Relaxed structures: ZrPt2S6

A uniaxial stress strained ZrPt2S6 along [010]. Positive strain is tensile. Indices refer to the conventional cell of the ordered crystal (C2/m). The atoms and the rest of the lattice relaxed, so that the only stress is the imposed one.

ZrPt2S6 (C2/m), relaxed in HSE06+D3 (VASP):
{"group": "C2/m", "cell": {"a": 13.392, "b": 3.566, "c": 7.967, "beta": 105.97}, "sites": [["Pt", "4i", 0.1674, 0.5, 0.3302], ["S", "4i", 0.0208, 0.5, 0.7855], ["S", "4i", 0.1553, 0, 0.5204], ["S", "4i", 0.1959, 0, 0.1476], ["Zr", "2a", 0, 0, 0]]}

ZrPt2S6 (C2/m), relaxed in rev-vdW-DF2 (VASP):
{"group": "C2/m", "cell": {"a": 13.062, "b": 3.599, "c": 7.837, "beta": 104.5}, "sites": [["Pt", "4i", 0.1672, 0.5, 0.326], ["S", "4i", 0.0265, 0.5, 0.7836], ["S", "4i", 0.151, 0, 0.5212], ["S", "4i", 0.2006, 0, 0.1392], ["Zr", "2a", 0, 0, 0]]}

ZrPt2S6 (C2/m), relaxed in r2SCAN+D3(BJ) (VASP):
{"group": "C2/m", "cell": {"a": 13.153, "b": 3.585, "c": 7.907, "beta": 104.83}, "sites": [["Pt", "4i", 0.1676, 0.5, 0.3287], ["S", "4i", 0.0235, 0.5, 0.7845], ["S", "4i", 0.1525, 0, 0.5208], ["S", "4i", 0.1988, 0, 0.1437], ["Zr", "2a", 0, 0, 0]]}

ZrPt2S6 (C2/m), -0.5% uniaxial strain along [010], relaxed in HSE06+D3 (VASP):
{"group": "C2/m", "cell": {"a": 13.394, "b": 3.548, "c": 7.991, "beta": 106.04}, "sites": [["Pt", "4i", 0.1674, 0.5, 0.3301], ["S", "4i", 0.0209, 0.5, 0.7856], ["S", "4i", 0.1553, 0, 0.5204], ["S", "4i", 0.196, 0, 0.1475], ["Zr", "2a", 0, 0, 0]]}

ZrPt2S6 (C2/m), -0.5% uniaxial strain along [010], relaxed in rev-vdW-DF2 (VASP):
{"group": "C2/m", "cell": {"a": 13.068, "b": 3.581, "c": 7.865, "beta": 104.6}, "sites": [["Pt", "4i", 0.1672, 0.5, 0.326], ["S", "4i", 0.0265, 0.5, 0.7838], ["S", "4i", 0.1509, 0, 0.5212], ["S", "4i", 0.2007, 0, 0.1392], ["Zr", "2a", 0, 0, 0]]}

ZrPt2S6 (C2/m), -0.5% uniaxial strain along [010], relaxed in r2SCAN+D3(BJ) (VASP):
{"group": "C2/m", "cell": {"a": 13.154, "b": 3.567, "c": 7.936, "beta": 104.92}, "sites": [["Pt", "4i", 0.1676, 0.5, 0.3287], ["S", "4i", 0.0236, 0.5, 0.7847], ["S", "4i", 0.1524, 0, 0.5207], ["S", "4i", 0.199, 0, 0.1438], ["Zr", "2a", 0, 0, 0]]}

ZrPt2S6 (C2/m), -1% uniaxial strain along [010], relaxed in HSE06+D3 (VASP):
{"group": "C2/m", "cell": {"a": 13.399, "b": 3.53, "c": 8.016, "beta": 106.13}, "sites": [["Pt", "4i", 0.1674, 0.5, 0.3301], ["S", "4i", 0.0209, 0.5, 0.7857], ["S", "4i", 0.1552, 0, 0.5204], ["S", "4i", 0.1961, 0, 0.1474], ["Zr", "2a", 0, 0, 0]]}

ZrPt2S6 (C2/m), -1% uniaxial strain along [010], relaxed in rev-vdW-DF2 (VASP):
{"group": "C2/m", "cell": {"a": 13.073, "b": 3.563, "c": 7.892, "beta": 104.69}, "sites": [["Pt", "4i", 0.1671, 0.5, 0.326], ["S", "4i", 0.0266, 0.5, 0.7839], ["S", "4i", 0.1508, 0, 0.5212], ["S", "4i", 0.2008, 0, 0.1392], ["Zr", "2a", 0, 0, 0]]}

ZrPt2S6 (C2/m), -1% uniaxial strain along [010], relaxed in r2SCAN+D3(BJ) (VASP):
{"group": "C2/m", "cell": {"a": 13.156, "b": 3.549, "c": 7.964, "beta": 105.01}, "sites": [["Pt", "4i", 0.1676, 0.5, 0.3286], ["S", "4i", 0.0237, 0.5, 0.7849], ["S", "4i", 0.1523, 0, 0.5207], ["S", "4i", 0.1991, 0, 0.1438], ["Zr", "2a", 0, 0, 0]]}

ZrPt2S6 (C2/m), -1.5% uniaxial strain along [010], relaxed in HSE06+D3 (VASP):
{"group": "C2/m", "cell": {"a": 13.403, "b": 3.513, "c": 8.043, "beta": 106.23}, "sites": [["Pt", "4i", 0.1674, 0.5, 0.33], ["S", "4i", 0.021, 0.5, 0.7859], ["S", "4i", 0.1551, 0, 0.5204], ["S", "4i", 0.1962, 0, 0.1473], ["Zr", "2a", 0, 0, 0]]}

ZrPt2S6 (C2/m), -1.5% uniaxial strain along [010], relaxed in rev-vdW-DF2 (VASP):
{"group": "C2/m", "cell": {"a": 13.078, "b": 3.545, "c": 7.92, "beta": 104.79}, "sites": [["Pt", "4i", 0.1671, 0.5, 0.326], ["S", "4i", 0.0267, 0.5, 0.7841], ["S", "4i", 0.1508, 0, 0.5212], ["S", "4i", 0.2009, 0, 0.1393], ["Zr", "2a", 0, 0, 0]]}

ZrPt2S6 (C2/m), -1.5% uniaxial strain along [010], relaxed in r2SCAN+D3(BJ) (VASP):
{"group": "C2/m", "cell": {"a": 13.158, "b": 3.531, "c": 7.992, "beta": 105.11}, "sites": [["Pt", "4i", 0.1676, 0.5, 0.3286], ["S", "4i", 0.0238, 0.5, 0.7851], ["S", "4i", 0.1522, 0, 0.5206], ["S", "4i", 0.1992, 0, 0.1438], ["Zr", "2a", 0, 0, 0]]}

ZrPt2S6 (C2/m), -1.5% uniaxial strain along [010], other dimensions held, relaxed in HSE06+D3 (VASP):
{"group": "C2/m", "cell": {"a": 13.411, "b": 3.513, "c": 7.958, "beta": 105.96}, "sites": [["Pt", "4i", 0.1673, 0.5, 0.3296], ["S", "4i", 0.0208, 0.5, 0.7836], ["S", "4i", 0.1554, 0, 0.5222], ["S", "4i", 0.1959, 0, 0.1447], ["Zr", "2a", 0, 0, 0]]}

ZrPt2S6 (C2/m), -1.5% uniaxial strain along [010], other dimensions held, relaxed in rev-vdW-DF2 (VASP):
{"group": "C2/m", "cell": {"a": 13.062, "b": 3.545, "c": 7.837, "beta": 104.5}, "sites": [["Pt", "4i", 0.1671, 0.5, 0.3254], ["S", "4i", 0.0267, 0.5, 0.782], ["S", "4i", 0.1509, 0, 0.5227], ["S", "4i", 0.2009, 0, 0.1367], ["Zr", "2a", 0, 0, 0]]}

ZrPt2S6 (C2/m), -1.5% uniaxial strain along [010], other dimensions held, relaxed in r2SCAN+D3(BJ) (VASP):
{"group": "C2/m", "cell": {"a": 13.151, "b": 3.531, "c": 7.908, "beta": 104.83}, "sites": [["Pt", "4i", 0.1675, 0.5, 0.3281], ["S", "4i", 0.0238, 0.5, 0.783], ["S", "4i", 0.1524, 0, 0.5222], ["S", "4i", 0.1991, 0, 0.1413], ["Zr", "2a", 0, 0, 0]]}
